Relaxed structures: HfNiP

In HfNiP, one Hf atom in 8 was replaced by V, Y or Nb. All runs used one cell of 24 atoms, in which the atoms and the lattice relaxed.

HfNiP (Pnma), relaxed in r2SCAN:
{"group": "Pnma", "cell": {"a": 6.28, "b": 3.686, "c": 7.099}, "sites": [["Hf", "4c", 0.0188, 0.75, 0.1833], ["Ni", "4c", 0.1557, 0.75, 0.5677], ["P", "4c", 0.2213, 0.25, 0.3889]]}

HfNiP (Pnma), relaxed in PBEsol:
{"group": "Pnma", "cell": {"a": 6.237, "b": 3.67, "c": 7.066}, "sites": [["Hf", "4c", 0.0194, 0.25, 0.1829], ["Ni", "4c", 0.1543, 0.25, 0.5668], ["P", "4c", 0.2219, 0.75, 0.3877]]}

HfNiP (Pnma), relaxed in HSE06:
{"group": "Pnma", "cell": {"a": 6.294, "b": 3.694, "c": 7.07}, "sites": [["Hf", "4c", 0.0184, 0.25, 0.1857], ["Ni", "4c", 0.1562, 0.25, 0.5681], ["P", "4c", 0.2224, 0.75, 0.3901]]}

V substituting for Hf in HfNiP (Pnma), 1 in 8, relaxed in r2SCAN:
24
Lattice="-6.2292 3.661 0.0235 6.2292 3.661 -0.0235 0.0272 -3.661 -7.0729" pbc="T T T"
Ni -2.137 0.915 -6.63
Ni 4.063 0.915 -6.607
P -4.47 0.915 -6.285
P 1.746 0.915 -6.228
Hf -0.113 -0.925 -5.785
Hf -0.113 2.755 -5.785
Hf -3.215 2.703 -4.782
Hf 3.014 2.789 -4.806
P 4.859 0.915 -4.356
P -1.358 0.915 -4.248
Ni 0.969 0.915 -3.997
Ni 1.008 4.576 -4.006
Ni -0.953 -0.931 -3.047
Ni -0.953 2.761 -3.047
P -4.8 2.707 -2.693
P 1.429 2.784 -2.717
V -2.942 0.915 -2.326
Hf 3.243 0.915 -2.262
Hf 0.1 0.915 -1.32
Hf 0.136 4.576 -1.28
P 4.466 2.795 -0.856
P -1.763 2.697 -0.832
Ni -4.058 2.715 -0.478
Ni 2.171 2.776 -0.502

V substituting for Hf in HfNiP (Pnma), 1 in 8, relaxed in PBEsol:
24
Lattice="-6.1861 3.645 0.0228 6.1861 3.645 -0.0228 0.0263 -3.645 -7.0401" pbc="T T T"
Ni -2.129 0.911 -6.6
Ni 4.029 0.911 -6.586
P -4.445 0.911 -6.249
P 1.73 0.911 -6.194
Hf -0.117 -0.918 -5.76
Hf -0.117 2.741 -5.76
Hf -3.196 2.697 -4.763
Hf 2.99 2.771 -4.786
P 4.823 0.911 -4.341
P -1.357 0.911 -4.231
Ni 0.956 0.911 -3.974
Ni 0.996 4.556 -3.986
Ni -0.94 -0.925 -3.037
Ni -0.94 2.748 -3.037
P -4.761 2.693 -2.676
P 1.425 2.775 -2.699
V -2.924 0.911 -2.308
Hf 3.222 0.911 -2.255
Hf 0.105 0.911 -1.311
Hf 0.136 4.556 -1.272
P 4.439 2.782 -0.858
P -1.747 2.686 -0.835
Ni -4.025 2.704 -0.469
Ni 2.161 2.763 -0.492

V substituting for Hf in HfNiP (Pnma), 1 in 8, relaxed in HSE06:
24
Lattice="-6.2463 3.6688 0.0252 6.2463 3.6688 -0.0252 0.0293 -3.6688 -7.0345" pbc="T T T"
Ni -2.134 0.917 -6.589
Ni 4.078 0.917 -6.567
P -4.483 0.917 -6.261
P 1.746 0.917 -6.198
Hf -0.105 -0.932 -5.738
Hf -0.105 2.766 -5.738
Hf -3.219 2.7 -4.76
Hf 3.027 2.804 -4.785
P 4.866 0.917 -4.326
P -1.367 0.917 -4.23
Ni 0.972 0.917 -3.979
Ni 1.02 4.586 -3.986
Ni -0.963 -0.932 -3.032
Ni -0.963 2.766 -3.032
P -4.813 2.717 -2.687
P 1.433 2.786 -2.712
V -2.949 0.917 -2.302
Hf 3.248 0.917 -2.231
Hf 0.093 0.917 -1.328
Hf 0.14 4.586 -1.291
P -1.762 2.699 -0.819
P 4.484 2.804 -0.844
Ni -4.069 2.715 -0.476
Ni 2.177 2.788 -0.501

Y substituting for Hf in HfNiP (Pnma), 1 in 8, relaxed in r2SCAN:
24
Lattice="-6.3255 3.7123 -0.03 6.3255 3.7123 0.03 -0.0347 -3.7123 -7.1403" pbc="T T T"
Ni -2.226 0.928 -6.647
Ni 4.199 0.928 -6.598
P 1.757 0.928 -6.414
P -4.605 0.928 -6.325
Hf -0.131 -0.912 -5.83
Hf -0.131 2.768 -5.83
Hf 3.002 2.743 -4.894
Hf -3.324 2.826 -4.924
P -1.452 0.928 -4.445
P 4.891 0.928 -4.344
Ni 0.902 0.928 -4.022
Ni 0.909 4.64 -4.015
Ni -0.951 -0.927 -3.138
Ni -0.951 2.783 -3.138
P 1.376 2.748 -2.788
P -4.95 2.82 -2.818
Y -3.055 0.928 -2.235
Hf 3.28 0.928 -2.238
Hf 0.132 0.928 -1.279
Hf 0.098 4.64 -1.31
P -1.741 2.816 -0.76
P 4.584 2.752 -0.73
Ni 2.148 2.729 -0.466
Ni -4.177 2.839 -0.496

Y substituting for Hf in HfNiP (Pnma), 1 in 8, relaxed in PBEsol:
24
Lattice="-6.279 3.6947 -0.0248 6.279 3.6947 0.0248 -0.0287 -3.6947 -7.0979" pbc="T T T"
Ni -2.214 0.924 -6.619
Ni 4.15 0.924 -6.574
P 1.743 0.924 -6.359
P -4.572 0.924 -6.28
Hf -0.132 -0.909 -5.798
Hf -0.132 2.757 -5.798
Hf 2.984 2.738 -4.858
Hf -3.295 2.804 -4.883
P -1.433 0.924 -4.417
P 4.856 0.924 -4.33
Ni 0.909 0.924 -4.009
Ni 0.902 4.618 -3.991
Ni -0.943 -0.923 -3.116
Ni -0.943 2.77 -3.116
P 1.369 2.736 -2.763
P -4.91 2.806 -2.788
Y -3.03 0.924 -2.227
Hf 3.259 0.924 -2.231
Hf 0.132 0.924 -1.274
Hf 0.104 4.618 -1.302
P -1.725 2.8 -0.768
P 4.554 2.742 -0.743
Ni 2.151 2.721 -0.454
Ni -4.128 2.821 -0.479

Y substituting for Hf in HfNiP (Pnma), 1 in 8, relaxed in HSE06:
24
Lattice="-6.3369 3.7189 -0.0329 6.3369 3.7189 0.0329 -0.0382 -3.7189 -7.1097" pbc="T T T"
Ni -2.218 0.93 -6.615
Ni 4.191 0.93 -6.57
P 1.74 0.93 -6.378
P -4.616 0.93 -6.322
Hf -0.131 -0.922 -5.792
Hf -0.131 2.781 -5.792
Hf -3.332 2.823 -4.923
Hf 3.005 2.756 -4.89
P -1.462 0.93 -4.422
P 4.885 0.93 -4.313
Ni 0.906 0.93 -4.009
Ni 0.917 4.649 -3.992
Ni -0.958 -0.924 -3.124
Ni -0.958 2.784 -3.124
P -4.948 2.826 -2.812
P 1.389 2.753 -2.779
Y -3.062 0.93 -2.212
Hf 3.286 0.93 -2.203
Hf 0.129 0.93 -1.29
Hf 0.093 4.649 -1.318
P -1.738 2.819 -0.752
P 4.599 2.76 -0.719
Ni 2.148 2.747 -0.467
Ni -4.188 2.831 -0.5

Nb substituting for Hf in HfNiP (Pnma), 1 in 8, relaxed in r2SCAN:
24
Lattice="-6.2566 3.674 0.0165 6.2566 3.674 -0.0165 0.0192 -3.674 -7.0929" pbc="T T T"
Ni -2.143 0.918 -6.625
Ni 4.108 0.918 -6.602
P -4.492 0.918 -6.309
P 1.764 0.918 -6.274
Hf -0.103 -0.925 -5.798
Hf -0.103 2.762 -5.798
Hf -3.229 2.728 -4.813
Hf 3.028 2.783 -4.83
P 4.883 0.918 -4.354
P -1.352 0.918 -4.31
Ni 0.993 0.918 -4.027
Ni 0.997 4.592 -4.036
Ni -0.968 -0.932 -3.058
Ni -0.968 2.769 -3.058
P -4.864 2.742 -2.732
P 1.393 2.769 -2.748
Nb -2.991 0.918 -2.292
Hf 3.249 0.918 -2.258
Hf 0.098 0.918 -1.315
Hf 0.134 4.592 -1.293
P -1.76 2.732 -0.8
P 4.496 2.779 -0.817
Ni -4.097 2.744 -0.475
Ni 2.159 2.767 -0.491

Nb substituting for Hf in HfNiP (Pnma), 1 in 8, relaxed in PBEsol:
24
Lattice="-6.2136 3.658 0.0169 6.2136 3.658 -0.0169 0.0195 -3.658 -7.06" pbc="T T T"
Ni -2.136 0.914 -6.598
Ni 4.07 0.914 -6.581
P -4.466 0.914 -6.27
P 1.746 0.914 -6.238
Hf -0.107 -0.92 -5.774
Hf -0.107 2.749 -5.774
Hf -3.21 2.72 -4.791
Hf 3.004 2.767 -4.808
P -1.351 0.914 -4.294
P 4.847 0.914 -4.342
Ni 0.976 0.914 -4.002
Ni 0.985 4.572 -4.013
Ni -0.954 -0.926 -3.05
Ni -0.954 2.755 -3.05
P -4.824 2.728 -2.711
P 1.39 2.758 -2.728
Nb -2.967 0.914 -2.279
Hf 3.23 0.914 -2.251
Hf 0.103 0.914 -1.306
Hf 0.136 4.572 -1.285
P -1.744 2.721 -0.805
P 4.47 2.766 -0.822
Ni -4.06 2.732 -0.466
Ni 2.154 2.755 -0.483

Nb substituting for Hf in HfNiP (Pnma), 1 in 8, relaxed in HSE06:
24
Lattice="-6.2677 3.68 0.0169 6.2677 3.68 -0.0169 0.0197 -3.68 -7.0593" pbc="T T T"
Ni -2.144 0.92 -6.591
Ni 4.117 0.92 -6.568
P -4.505 0.92 -6.291
P 1.76 0.92 -6.25
Hf -0.1 -0.927 -5.755
Hf -0.1 2.767 -5.755
Hf -3.23 2.729 -4.802
Hf 3.038 2.791 -4.819
P -1.363 0.92 -4.28
P 4.886 0.92 -4.327
Ni 0.996 0.92 -4.008
Ni 1.005 4.6 -4.019
Ni -0.973 -0.933 -3.043
Ni -0.973 2.773 -3.043
P -4.864 2.743 -2.727
P 1.404 2.777 -2.744
Nb -2.997 0.92 -2.267
Hf 3.251 0.92 -2.23
Hf 0.092 0.92 -1.328
Hf 0.133 4.6 -1.303
P -1.759 2.734 -0.79
P 4.509 2.786 -0.806
Ni -4.106 2.745 -0.475
Ni 2.161 2.775 -0.492
